YNi4GaAl2 (R-3m)

The starting structure is a calculated one from the Alexandria database (agm004792463).

r2SCAN: meta-GGA DFT (our DFT code), gave the structure
HSE06: hybrid DFT (our DFT code), at the r2SCAN geometry
PBEsol: plane-wave DFT (our DFT code), relaxed for itself
SevenNet-l3i5: machine-learned potential, relaxed for itself

Computing times, on virtual CPUs of a shared AMD EPYC server
Method | k-points | One run
r2SCAN (our DFT code) | 10×10×10 | 1.8 min on 1 CPU
r2SCAN (VASP) | 10×10×10 | not given
PBEsol (our DFT code) | 10×10×10 | 71 s on 1 CPU
r2SCAN (our DFT code, second run) | 10×10×10 | 75 s on 1 CPU
HSE06 (our DFT code) | 10×10×10 | 96 s on 16 CPUs
HISS (our DFT code) | 10×10×10 | 1.9 min on 16 CPUs
SevenNet-l3i5 | n/a | under 1 s on 1 CPU
One run is the wall time to compute the 8-atom cell from scratch, at fixed geometry with those k-points, plus any analysis of its bands, orbitals and charges, which differs between methods.

The properties listed below are for a state with no moment on Ni. HSE06 tends to make a metal's bands too wide and its moments too large, so a GGA is often nearer to measurement. The density of states is a broadened average over interpolated bands, and can be 20% or more from the value at the Fermi level itself.

Trigonal, R-3m (No. 166, hexagonal axes), with a = 4.023 Å, c = 24.506 Å
Al 6c (0, 0, 0.2400)
Ni 6c (0, 0, 0.1334), 6c (0, 0, 0.4058)
Ga 3b (0, 0, 1/2)
Y 3a (0, 0, 0)

Property | Method and value
Formation energy (eV/atom) | r2SCAN gives −0.519, PBEsol gives −0.529, SevenNet-l3i5 gives −0.554
Volume per atom (Å³) | r2SCAN gives 14.31, PBEsol gives 14.11, SevenNet-l3i5 gives 14.50
Bulk modulus (GPa) | PBEsol gives 128, SevenNet-l3i5 gives 127
Density of states at E_F (states/eV per atom) | r2SCAN gives 0.38, HSE06 gives 0.29, PBEsol gives 0.43
Shear modulus (GPa) | PBEsol gives 59, SevenNet-l3i5 gives 37
Debye temperature from elasticity (K) | PBEsol gives 412, SevenNet-l3i5 gives 332
Highest phonon at Γ (cm⁻¹) | PBEsol gives 351, SevenNet-l3i5 gives 317

It has no band gap in r2SCAN. It has none in HSE06 or HISS either.

At 0 K, PBEsol finds no imaginary vibration at the zone centre.